Relaxed structures: LaAg3Al

Films of LaAg3Al with (100) faces were cut to different thicknesses. Each has the bulk's composition, and bare surfaces. The in-plane lattice was held at the bulk's, and all atoms relaxed.

LaAg3Al (I4mm), relaxed in PBEsol:
{"group": "I4mm", "cell": {"a": 4.296, "c": 11.458}, "sites": [["Ag", "2a", 0, 0, 0.6042], ["Ag", "4b", 0, 0.5, 0.2583], ["Al", "2a", 0, 0, 0.3826], ["La", "2a", 0, 0, 0.002]]}

The (100) surface of LaAg3Al (I4mm), 4.3 Å film, relaxed in r2SCAN:
10
Lattice="4.4144 0 0 0 11.2816 0 0 0 15.148" pbc="T T F"
Al 2.207 1.436 6.268
Ag 2.207 10.097 6.254
Ag 0 2.782 6.609
Ag 0 8.268 6.573
La 2.207 5.561 6.914
La 0 11.202 8.234
Ag 2.207 8.423 8.539
Ag 2.207 2.627 8.575
Ag 0 4.457 8.894
Al 0 7.076 8.88

The (100) surface of LaAg3Al (I4mm), 4.3 Å film, relaxed in PBEsol:
10
Lattice="4.2958 0 0 0 11.4584 0 0 0 15.148" pbc="T T F"
Al 2.148 1.415 6.223
Ag 2.148 10.268 6.235
Ag 0 2.843 6.64
Ag 0 8.416 6.634
La 2.148 5.643 6.963
La 0 11.372 8.185
Ag 2.148 2.687 8.514
Ag 2.148 8.573 8.508
Ag 0 4.538 8.913
Al 0 7.145 8.925

The (100) surface of LaAg3Al (I4mm), 6.4 Å film, relaxed in r2SCAN:
15
Lattice="4.4144 0 0 0 11.2816 0 0 0 17.296" pbc="T T F"
Ag 2.207 10.067 6.395
Al 2.207 1.329 6.515
Ag 0 8.338 6.498
Ag 0 2.643 6.684
La 2.207 5.758 6.673
Ag 2.207 2.797 8.648
Ag 0 4.504 8.648
Al 0 6.987 8.648
Ag 2.207 8.39 8.648
La 0 11.126 8.648
Ag 0 2.643 10.612
La 2.207 5.758 10.623
Al 2.207 1.329 10.781
Ag 0 8.338 10.798
Ag 2.207 10.067 10.901

The (100) surface of LaAg3Al (I4mm), 6.4 Å film, relaxed in PBEsol:
15
Lattice="4.2958 0 0 0 11.4584 0 0 0 17.296" pbc="T T F"
Al 2.148 1.313 6.544
Ag 2.148 10.245 6.456
Ag 0 8.479 6.552
Ag 0 2.7 6.731
La 2.148 5.829 6.685
Ag 2.148 2.852 8.648
Ag 0 4.603 8.648
Al 0 7.082 8.648
Ag 2.148 8.516 8.648
La 0 11.301 8.648
Ag 0 2.7 10.565
La 2.148 5.829 10.611
Ag 0 8.479 10.744
Al 2.148 1.313 10.752
Ag 2.148 10.245 10.84

The (100) surface of LaAg3Al (I4mm), 8.6 Å film, relaxed in r2SCAN:
20
Lattice="4.4144 0 0 0 11.2816 0 0 0 19.444" pbc="T T F"
Al 2.207 1.291 6.317
Ag 2.207 9.992 6.365
Ag 0 2.655 6.541
Ag 0 8.283 6.692
La 2.207 5.812 6.76
Ag 2.207 2.839 8.419
La 0 11.195 8.445
Ag 0 4.515 8.617
Ag 2.207 8.352 8.748
Al 0 6.995 8.948
Al 2.207 1.354 10.496
Ag 0 2.712 10.696
Ag 2.207 10.156 10.827
La 2.207 5.554 10.999
Ag 0 8.48 11.025
La 0 0.171 12.683
Ag 2.207 2.642 12.752
Ag 2.207 8.295 12.903
Ag 0 4.351 13.079
Al 0 6.932 13.127

The (100) surface of LaAg3Al (I4mm), 8.6 Å film, relaxed in PBEsol:
20
Lattice="4.2958 0 0 0 11.4584 0 0 0 19.444" pbc="T T F"
Al 2.148 1.23 6.433
Ag 2.148 10.129 6.446
Ag 0 2.662 6.624
La 2.148 5.99 6.792
Ag 0 8.419 6.782
Ag 2.148 2.918 8.439
La 0 11.308 8.496
Ag 0 4.635 8.572
Ag 2.148 8.511 8.841
Al 0 7.098 8.995
Al 2.148 1.369 10.449
Ag 0 2.782 10.603
La 2.148 5.579 10.948
Ag 2.148 10.364 10.872
Ag 0 8.647 11.005
La 0 0.261 12.652
Ag 2.148 2.69 12.662
Ag 2.148 8.391 12.82
Ag 0 4.4 12.998
Al 0 6.959 13.011
